Relaxed structures: Bi3Sb5

Shear strain was applied to Bi3Sb5 between [0001] and [11-20]. The strain is the decrease of the right angle between them, in hundredths of a radian. Only the atoms relaxed in the strained cells.

Bi3Sb5 (R3m), +2.25% shear strain between [0001] and [11-20], relaxed in PBE (VASP):
8
Lattice="3.8785 -4.419 -2.5768 3.9789 4.5074 -2.5768 3.9287 0.0442 5.1536" pbc="T T T"
Sb 6.649 0.055 -2.578
Sb 5.103 -2.101 -1.315
Sb 5.145 2.265 -1.315
Bi 2.747 0.005 -0.003
Sb 9.053 0.125 0.057
Bi 6.653 -2.179 1.29
Bi 6.699 2.281 1.286
Sb 5.096 0.079 2.577

Bi3Sb5 (R3m), +4.5% shear strain between [0001] and [11-20], relaxed in PBE (VASP):
8
Lattice="3.8283 -4.3748 -2.5768 4.0291 4.5516 -2.5768 3.9287 0.0884 5.1536" pbc="T T T"
Sb 6.642 0.11 -2.582
Sb 5.082 -2.021 -1.313
Sb 5.164 2.357 -1.308
Bi 2.75 0.01 0
Sb 9.05 0.249 0.055
Bi 6.63 -2.136 1.288
Bi 6.724 2.334 1.283
Sb 5.102 0.158 2.577

Bi3Sb5 (R3m), +6.75% shear strain between [0001] and [11-20], relaxed in PBE (VASP):
8
Lattice="3.7781 -4.3306 -2.5768 4.0793 4.5958 -2.5768 3.9287 0.1326 5.1536" pbc="T T T"
Sb 6.64 0.17 -2.582
Sb 5.062 -1.943 -1.316
Sb 5.182 2.438 -1.305
Bi 2.747 0.018 0.004
Sb 9.053 0.369 0.054
Bi 6.607 -2.081 1.287
Bi 6.746 2.388 1.282
Sb 5.106 0.232 2.576
